Crystal record: PbSrPBr (R3m)

PbSrPBr was derived from BaSrPBr (R3m) by replacing Ba by Pb.

How was it computed?
The geometry is from r2SCAN (VASP, 520 eV cutoff) under symmetry constraints. Single-point runs followed with RPA@r2SCAN (VASP). Values from the hybrid HSE06 (VASP) and PBEsol (GPAW) follow a separate relaxation.

Computing times, on virtual CPUs of a shared AMD EPYC server
Method | k-points | One run
r2SCAN (VASP) | 8×8×8 | not given
r2SCAN (GPAW) | 8×8×8 | 12 min on 8 CPUs
PBEsol (GPAW) | 8×8×8 | 6.5 min on 2 CPUs
SCAN (GPAW) | 8×8×8 | 16 min on 4 CPUs
DSH (VASP) | 4×4×4 | not given
HSE06 (VASP) | 4×4×4 | not given
RPA@r2SCAN (VASP) | n/a | not given
One run is the wall time to compute the 4-atom cell from scratch, at fixed geometry with those k-points, plus any analysis of its bands, orbitals and charges, which differs between methods. One run of DSH (VASP) leaves out the run for its permittivity. Semilocal runs correct the energies, forces and stresses of HSE06 (VASP) for a coarse k-mesh, and a single run's time leaves them out. The RPA's time for a cell covers about twenty starts of its program, on the primitive cell and several k-meshes, which count as one run.

Spin-orbit coupling is left out of the properties listed below, though the crystal holds Pb. The formation energy's elemental references include the Br2 molecule and orthorhombic P. The RPA's numerical error is about 5 meV per atom in a crystal with a clear gap and 15 in one without, or at times three times that, so it doesn't resolve smaller differences. The HSE06 k-mesh is coarse, which can put its gap about 0.05 eV off.

What does the calculation predict?
Band gap (eV): r2SCAN gives 1.69, HSE06 gives 1.93, PBEsol gives 1.36
Formation energy (eV/atom): r2SCAN gives −1.333, HSE06 gives −1.214, PBEsol gives −1.152, RPA@r2SCAN gives −1.282
Volume per atom (Å³): r2SCAN gives 31.74, HSE06 gives 32.15, PBEsol gives 30.21
Bulk modulus (GPa): r2SCAN gives 24, PBEsol gives 27
Harmonic-mean electron mass (m_e): r2SCAN gives 0.274
Harmonic-mean hole mass (m_e): r2SCAN gives 0.84

In r2SCAN the gap is nearly direct.

What is known of its stability?
At 0 K, PBEsol finds no imaginary vibration at the zone centre.

Where are the atoms?
The crystal is trigonal (R3m). Its primitive cell in POSCAR format:
PbSrPBr
1.0
4.268 0 0
-2.134 -3.6962 0
0 2.4641 -8.0477
P Br Sr Pb
1 1 1 1
Direct
0.7364 0.4728 0.2093
0.2207 0.4414 0.662
0.4771 0.9542 0.4313
0.0106 0.0212 0.0318

Sr has 3 Br at 3.09 and 3 P at 3.04 Å.